Relaxed structures: NaAlPb2O6

In NaAlPb2O6, a fraction x of the Pb atoms was replaced by Sn. Every composition used one cell of 10 atoms with 2 of these sites, and the atoms and the lattice relaxed.

NaAlPb2O6 (R3), relaxed in PBEsol (VASP):
{"group": "R3", "cell": {"a": 5.419, "c": 14.506}, "sites": [["Al", "3a", 0, 0, 0.4829], ["Na", "3a", 0, 0, 0.9992], ["O", "9b", 0.008, 0.7323, 0.3957], ["O", "9b", 0.0131, 0.3724, 0.216], ["Pb", "3a", 0, 0, 0.2765], ["Pb", "3a", 0, 0, 0.7836]]}

NaAlPb2O6 (R3), relaxed in LDA (SIESTA):
{"group": "R3", "cell": {"a": 5.397, "c": 14.297}, "sites": [["Al", "3a", 0, 0, 0.5161], ["Na", "3a", 0, 0, 0.0036], ["O", "9b", 0.0052, 0.7309, 0.6033], ["O", "9b", 0.0472, 0.3461, 0.1153], ["Pb", "3a", 0, 0, 0.2206], ["Pb", "3a", 0, 0, 0.7267]]}

NaAlSnPbO6 (R3), relaxed in PBEsol (VASP):
{"group": "R3", "cell": {"a": 5.309, "c": 14.554}, "sites": [["Al", "3a", 0, 0, 0.5194], ["Na", "3a", 0, 0, 0.9968], ["O", "9b", 0.0348, 0.3362, 0.1204], ["O", "9b", 0.0682, 0.695, 0.271], ["Pb", "3a", 0, 0, 0.7216], ["Sn", "3a", 0, 0, 0.2108]]}

NaAlSnPbO6 (R3), relaxed in r2SCAN (GPAW):
{"group": "R3", "cell": {"a": 5.289, "c": 14.518}, "sites": [["Al", "3a", 0, 0, 0.4809], ["Na", "3a", 0, 0, 0.003], ["O", "9b", 0.0014, 0.3649, 0.2128], ["O", "9b", 0.0316, 0.7357, 0.3954], ["Pb", "3a", 0, 0, 0.2792], ["Sn", "3a", 0, 0, 0.7896]]}

NaAlSnPbO6 (R3), relaxed in LDA (SIESTA):
{"group": "R3", "cell": {"a": 5.287, "c": 14.4}, "sites": [["Al", "3a", 0, 0, 0.5189], ["Na", "3a", 0, 0, 0.9998], ["O", "9b", 0.0431, 0.3364, 0.1187], ["O", "9b", 0.0613, 0.6832, 0.2701], ["Pb", "3a", 0, 0, 0.7243], ["Sn", "3a", 0, 0, 0.2135]]}

NaAlSn2O6 (R3), relaxed in PBEsol (VASP):
{"group": "R3", "cell": {"a": 5.257, "c": 14.147}, "sites": [["Al", "3a", 0, 0, 0.5169], ["Na", "3a", 0, 0, 0.9943], ["O", "9b", 0.0158, 0.3359, 0.1197], ["O", "9b", 0.0753, 0.7007, 0.2746], ["Sn", "3a", 0, 0, 0.2108], ["Sn", "3a", 0, 0, 0.7181]]}

NaAlSn2O6 (R3), relaxed in r2SCAN (GPAW):
{"group": "R3", "cell": {"a": 5.235, "c": 14.105}, "sites": [["Al", "3a", 0, 0, 0.4835], ["Na", "3a", 0, 0, 0.0056], ["O", "9b", 0.001, 0.3458, 0.2135], ["O", "9b", 0.0376, 0.7432, 0.3917], ["Sn", "3a", 0, 0, 0.2827], ["Sn", "3a", 0, 0, 0.7897]]}

NaAlSn2O6 (R3), relaxed in LDA (SIESTA):
{"group": "R3", "cell": {"a": 5.236, "c": 14.009}, "sites": [["Al", "3a", 0, 0, 0.516], ["Na", "3a", 0, 0, 0.9982], ["O", "9b", 0.0226, 0.3362, 0.1181], ["O", "9b", 0.0683, 0.6885, 0.2736], ["Sn", "3a", 0, 0, 0.2136], ["Sn", "3a", 0, 0, 0.7202]]}
